Relaxed structures: Cu2HgSiS4

In Cu2HgSiS4, a fraction x of the Cu atoms was replaced by Ag. Every composition used one cell of 16 atoms with 4 of these sites, and the atoms and the lattice relaxed.

Cu3AgHg2Si2S8 (P1), relaxed in PBEsol (VASP):
16
Lattice="7.6145 0.0119 0.0123 0.0101 6.4975 0.0019 0.01 0.0019 6.2988" pbc="T T T"
Hg 3.838 2.254 0.048
Ag 1.896 5.385 0.065
Cu 5.726 5.422 0.056
S 7.614 1.858 2.113
S 5.526 5.491 2.302
S 2.101 5.485 2.508
S 3.844 2.319 2.573
Cu 1.935 1.208 3.12
Si 3.85 4.415 3.141
Cu 5.717 1.121 3.167
Hg 7.58 4.179 3.171
S 3.955 4.553 5.267
S 5.918 1.001 5.439
S 1.718 1.182 5.386
S 7.496 4.15 5.706
Si 7.592 2.091 6.258

Cu3AgHg2Si2S8 (P1), relaxed in r2SCAN (VASP):
16
Lattice="7.6751 0.0102 0.0145 0.0087 6.5491 0.0009 0.0119 0.0008 6.3511" pbc="T T T"
Hg 3.869 2.258 0.053
Ag 1.908 5.428 0.068
Cu 5.766 5.462 0.06
S 7.678 1.879 2.105
S 5.551 5.521 2.327
S 2.136 5.515 2.545
S 3.878 2.366 2.598
Cu 1.956 1.222 3.144
Cu 5.769 1.129 3.192
Hg 7.636 4.216 3.204
Si 3.882 4.454 3.174
S 3.993 4.574 5.29
S 1.715 1.211 5.431
S 5.984 1.012 5.492
S 7.544 4.153 5.76
Si 7.651 2.101 6.31

CuAgHgSiS4 (Pc), relaxed in PBEsol (VASP):
{"group": "Pc", "cell": {"a": 6.389, "b": 6.594, "c": 9.956, "beta": 129.68}, "sites": [["Ag", "2a", 0.2597, 0.1701, 0.2492], ["Cu", "2a", 0.7553, 0.1801, 0.7536], ["Hg", "2a", 0.4991, 0.3557, 0.9975], ["S", "2a", 0.0777, 0.1788, 0.7234], ["S", "2a", 0.3441, 0.2979, 0.516], ["S", "2a", 0.6693, 0.1511, 0.2744], ["S", "2a", 0.8854, 0.3664, 0.9867], ["Si", "2a", 0.993, 0.3216, 0.4993]]}

CuAgHgSiS4 (Pc), relaxed in r2SCAN (VASP):
{"group": "Pc", "cell": {"a": 6.45, "b": 6.659, "c": 10.031, "beta": 129.69}, "sites": [["Ag", "2a", 0.2607, 0.1698, 0.249], ["Cu", "2a", 0.7552, 0.1821, 0.7539], ["Hg", "2a", 0.4992, 0.3547, 0.9974], ["S", "2a", 0.0753, 0.1817, 0.7211], ["S", "2a", 0.3407, 0.3003, 0.517], ["S", "2a", 0.675, 0.1515, 0.2768], ["S", "2a", 0.8843, 0.3716, 0.9856], ["Si", "2a", 0.9931, 0.3209, 0.4992]]}

CuAg3Hg2Si2S8 (P1), relaxed in PBEsol (VASP):
16
Lattice="7.6662 0.0193 -0.0043 0.0168 6.7373 -0.0151 -0.0034 -0.0145 6.4737" pbc="T T T"
Hg 3.898 2.387 0.006
Ag 1.874 5.558 0.052
Ag 5.757 5.679 0.111
S 7.537 2.008 2.068
S 3.981 2.5 2.542
S 2.119 5.541 2.497
S 5.576 5.731 2.55
Ag 1.954 1.229 3.242
Cu 5.732 1.201 3.236
Hg 7.65 4.278 3.208
Si 3.883 4.553 3.207
S 3.854 4.625 5.331
S 5.959 1.154 5.502
S 1.738 1.153 5.717
S 7.621 4.202 5.752
Si 7.638 2.175 6.391

CuAg3Hg2Si2S8 (P1), relaxed in r2SCAN (VASP):
16
Lattice="7.7139 0.0177 -0.0063 0.0152 6.8263 -0.0247 -0.0051 -0.0239 6.5401" pbc="T T T"
Hg 3.933 2.423 0.004
Ag 1.881 5.65 0.044
Ag 5.786 5.767 0.116
S 7.575 2.041 2.049
S 2.143 5.577 2.528
S 4.014 2.567 2.56
S 5.592 5.79 2.591
Hg 7.69 4.313 3.242
Si 3.907 4.609 3.239
Ag 1.972 1.226 3.262
Cu 5.757 1.217 3.266
S 3.875 4.657 5.354
S 6.012 1.175 5.555
S 1.735 1.181 5.782
S 7.665 4.213 5.808
Si 7.684 2.193 6.446

Ag2HgSiS4 (Pmn21), relaxed in PBEsol (VASP):
{"group": "Pmn2_1", "cell": {"a": 7.643, "b": 6.904, "c": 6.567}, "sites": [["Ag", "4b", 0.2432, 0.8266, 0.011], ["Hg", "2a", 0, 0.6352, 0.4962], ["S", "2a", 0, 0.3109, 0.3179], ["S", "2a", 0, 0.616, 0.8842], ["S", "4b", 0.2262, 0.1697, 0.8854], ["Si", "2a", 0, 0.3243, 0.9924]]}
